Magnetic moments of Eu5Sn2P6 (Pbam)

The starting structure is that of Sr5Sn2P6 (Pbam), with Sr replaced by Eu.

VASP relaxed the atoms and the lattice in PBE+U, with PBE PAW potentials (P, Sn_d, Eu), a 520 eV cutoff, Gaussian smearing of 0.1 eV, U = 6 eV on Eu f and 2×2×7 k-points along the computed cell's own vectors. The spins are collinear and spin–orbit coupling is left out, so no moment has an orbital part. An atom's moment is the part within a sphere round it, so the atoms' moments needn't add up to the cell's. In a test, a search of spin orders like the one below ended with antiparallel spins for three in four known antiferromagnets, and with parallel ones for seven in eight ferromagnets.

Computing times, on virtual CPUs of a shared server
Method | k-points | Work | Runs | Total CPU time
PBE+U (VASP) | 2×2×7 | 1 cell of 26 atoms, relaxed | 5 | 72 h
A total includes any relaxation, mostly from another method's geometry, and further runs for band edges, spin states, other properties or references, whose cells and meshes can differ.

The PBE+U formation energy is against the pure elements, each relaxed by the same method, and has no fitted corrections. In a test on known compounds, such values lay typically 0.05 eV per atom from measured enthalpies, and over 0.18 in one case of ten. It doesn't show whether the crystal is stable against other compounds.

The crystal is orthorhombic, Pbam (No. 55), with a = 12.140 Å, b = 13.726 Å, c = 4.135 Å. These and the sites are of the conventional cell, and the computed one has 26 atoms.

Element | Site | Position | Spin moment in PBE+U (μB)
P | 4g | 0.1319, 0.1960, 0 | −0.03
P | 4h | 0.4215, 0.1018, 1/2 | −0.05
P | 4h | 0.3311, 0.4222, 1/2 | −0.05
Sn | 4h | 0.2128, 0.1045, 1/2 | 0.00
Eu | 4g | 0.1295, 0.4311, 0 | 6.73
Eu | 4g | 0.3799, 0.2567, 0 | 6.72
Eu | 2a | 0, 0, 0 | 6.71

Property | Method and value
Net spin moment of the 26-atom cell | PBE+U gives 69.95 μB
Formation energy | PBE+U gives −0.876 eV/atom
Volume | PBE+U gives 26.50 Å³ per atom

In PBE+U the state given has parallel spins, and no gap or one of under 0.1 eV. Its spins started with sizes of 7 μB on Eu. The crystal was first relaxed from a start with parallel spins, and two other patterns of signs were then tried at that geometry. The first state is the one given. The nearest other had antiparallel spins that cancel, and lay within 1 meV per atom of Eu of it, above or below. So small a difference leaves the true order open. The relaxation kept the symmetry of the atoms and their starting spins. Any distortions of under 0.02 Å were then averaged out.